Relaxed structures: Ir4Rh5

Films of Ir4Rh5 were cut with (100) or (110) faces. Each has the bulk's composition, and bare surfaces. Indices refer to the conventional cell of the ordered crystal (I4/mmm). On the cubic axes of the simpler crystal in which Rh and Ir aren't told apart, (100) is of the type {110} and (110) is of the type {100}. The in-plane lattice was held at the bulk's, and all atoms relaxed.

Ir4Rh5 (I4/mmm), relaxed in r2SCAN:
{"group": "I4/mmm", "cell": {"a": 8.104, "c": 3.819}, "sites": [["Ir", "8i", 0, 0.3358, 0], ["Rh", "2a", 0, 0, 0], ["Rh", "8h", 0.1674, 0.1674, 0.5]]}

Ir4Rh5 (I4/mmm), relaxed in PBEsol:
{"group": "I4/mmm", "cell": {"a": 8.065, "c": 3.802}, "sites": [["Ir", "8i", 0, 0.3354, 0], ["Rh", "2a", 0, 0, 0], ["Rh", "8h", 0.1673, 0.1673, 0.5]]}

The (100) surface of Ir4Rh5 (I4/mmm), 8.1 Å film, relaxed in r2SCAN:
18
Lattice="8.1036 0 0 0 3.8187 0 0 0 19.7316" pbc="T T F"
Ir 0 0 6.633
Rh 2.666 0 6.611
Rh 5.437 0 6.611
Ir 1.357 1.909 7.808
Ir 6.747 1.909 7.808
Rh 4.052 1.909 7.872
Ir 0 0 9.177
Rh 2.698 0 9.19
Rh 5.405 0 9.19
Rh 1.353 1.909 10.542
Rh 6.75 1.909 10.542
Ir 4.052 1.909 10.555
Rh 0 0 11.859
Ir 2.695 0 11.923
Ir 5.409 0 11.923
Rh 1.385 1.909 13.121
Ir 4.052 1.909 13.098
Rh 6.718 1.909 13.121

The (100) surface of Ir4Rh5 (I4/mmm), 8.1 Å film, relaxed in PBEsol:
18
Lattice="8.0655 0 0 0 3.8025 0 0 0 19.7316" pbc="T T F"
Ir 0 0 6.643
Rh 2.661 0 6.625
Rh 5.405 0 6.625
Ir 1.349 1.901 7.819
Ir 6.716 1.901 7.819
Rh 4.033 1.901 7.876
Ir 0 0 9.191
Rh 2.685 0 9.202
Rh 5.38 0 9.202
Rh 1.348 1.901 10.529
Ir 4.033 1.901 10.541
Rh 6.718 1.901 10.529
Rh 0 0 11.856
Ir 2.684 0 11.913
Ir 5.382 0 11.913
Rh 1.372 1.901 13.106
Ir 4.033 1.901 13.089
Rh 6.693 1.901 13.106

The (110) surface of Ir4Rh5 (I4/mmm), 11.4 Å film, relaxed in r2SCAN:
18
Lattice="6.0398 0.0002 0 -1.2073 3.6228 0 0 0 22.5282" pbc="T T F"
Rh 0 0 6.539
Ir 3.571 1.19 6.58
Ir 1.261 2.433 6.58
Rh 1.79 0.597 8.398
Rh -0.604 1.811 8.374
Rh 3.042 3.026 8.398
Rh 0 0 10.31
Ir 3.605 1.201 10.313
Ir 1.228 2.422 10.313
Ir 1.831 0.61 12.216
Rh -0.604 1.811 12.218
Ir 3.001 3.013 12.216
Rh 3.646 1.215 14.13
Rh 1.187 2.408 14.13
Rh 0 0 14.154
Ir 1.865 0.621 15.948
Ir 2.968 3.002 15.948
Rh -0.604 1.811 15.989

The (110) surface of Ir4Rh5 (I4/mmm), 11.4 Å film, relaxed in PBEsol:
18
Lattice="6.0117 -0.0006 0 -1.2022 3.6074 0 0 0 22.5282" pbc="T T F"
Rh 0 0 6.563
Ir 3.564 1.188 6.599
Ir 1.246 2.419 6.599
Rh 1.786 0.595 8.409
Rh -0.601 1.804 8.39
Rh 3.023 3.012 8.409
Rh 0 0 10.314
Ir 3.592 1.197 10.316
Ir 1.218 2.41 10.316
Ir 1.819 0.606 12.213
Rh -0.601 1.804 12.214
Ir 2.99 3.001 12.213
Rh 0 0 14.138
Rh 3.624 1.208 14.119
Rh 1.185 2.399 14.119
Ir 1.847 0.615 15.93
Ir 2.963 2.991 15.93
Rh -0.601 1.804 15.966
